Relaxed structures: BaSrRu2O6

Biaxial strain was applied to BaSrRu2O6 in the (001) plane. Positive strain is tensile. Indices refer to the conventional cell of the ordered crystal (Amm2). The atoms and the rest of the lattice relaxed, so that the only stress is the imposed one.

BaSrRu2O6 (Amm2), relaxed in PBEsol (VASP):
{"group": "Amm2", "cell": {"a": 7.45, "b": 3.24, "c": 10.281}, "sites": [["Ba", "2a", 0, 0, 0.7522], ["O", "2a", 0, 0, 0.0447], ["O", "2b", 0.5, 0, 0.9431], ["O", "4c", 0.2145, 0, 0.3848], ["O", "4c", 0.3008, 0, 0.6176], ["Ru", "4c", 0.2534, 0, 0.0018], ["Sr", "2b", 0.5, 0, 0.2516]]}

BaSrRu2O6 (Amm2), -2.4% biaxial strain in the (001) plane, relaxed in PBEsol (VASP):
{"group": "Amm2", "cell": {"a": 7.271, "b": 3.162, "c": 10.54}, "sites": [["Ba", "2a", 0, 0, 0.7528], ["O", "2a", 0, 0, 0.0475], ["O", "2b", 0.5, 0, 0.9382], ["O", "4c", 0.2123, 0, 0.3852], ["O", "4c", 0.3038, 0, 0.6176], ["Ru", "4c", 0.2534, 0, 0.0024], ["Sr", "2b", 0.5, 0, 0.2512]]}

BaSrRu2O6 (Amm2), -1.2% biaxial strain in the (001) plane, relaxed in PBEsol (VASP):
{"group": "Amm2", "cell": {"a": 7.36, "b": 3.201, "c": 10.407}, "sites": [["Ba", "2a", 0, 0, 0.7526], ["O", "2a", 0, 0, 0.0462], ["O", "2b", 0.5, 0, 0.9406], ["O", "4c", 0.2134, 0, 0.385], ["O", "4c", 0.3022, 0, 0.6176], ["Ru", "4c", 0.2533, 0, 0.0021], ["Sr", "2b", 0.5, 0, 0.2514]]}

BaSrRu2O6 (Amm2), +1.2% biaxial strain in the (001) plane, relaxed in PBEsol (VASP):
{"group": "Amm2", "cell": {"a": 7.539, "b": 3.279, "c": 10.162}, "sites": [["Ba", "2a", 0, 0, 0.7518], ["O", "2a", 0, 0, 0.0432], ["O", "2b", 0.5, 0, 0.9455], ["O", "4c", 0.2157, 0, 0.3844], ["O", "4c", 0.2993, 0, 0.6178], ["Ru", "4c", 0.2534, 0, 0.0015], ["Sr", "2b", 0.5, 0, 0.252]]}

BaSrRu2O6 (Amm2), +2.4% biaxial strain in the (001) plane, relaxed in PBEsol (VASP):
{"group": "Amm2", "cell": {"a": 7.629, "b": 3.318, "c": 10.053}, "sites": [["Ba", "2a", 0, 0, 0.7513], ["O", "2a", 0, 0, 0.0417], ["O", "2b", 0.5, 0, 0.9478], ["O", "4c", 0.2168, 0, 0.3841], ["O", "4c", 0.2981, 0, 0.618], ["Ru", "4c", 0.2536, 0, 0.0013], ["Sr", "2b", 0.5, 0, 0.2524]]}

BaSrRu2O6 (Amm2), +2.4% biaxial strain in the (001) plane, other dimensions held, relaxed in PBEsol (VASP):
{"group": "Amm2", "cell": {"a": 7.629, "b": 3.318, "c": 10.281}, "sites": [["Ba", "2a", 0, 0, 0.7515], ["O", "2a", 0, 0, 0.0425], ["O", "2b", 0.5, 0, 0.9467], ["O", "4c", 0.2165, 0, 0.3854], ["O", "4c", 0.2977, 0, 0.6164], ["Ru", "4c", 0.2534, 0, 0.0013], ["Sr", "2b", 0.5, 0, 0.2529]]}
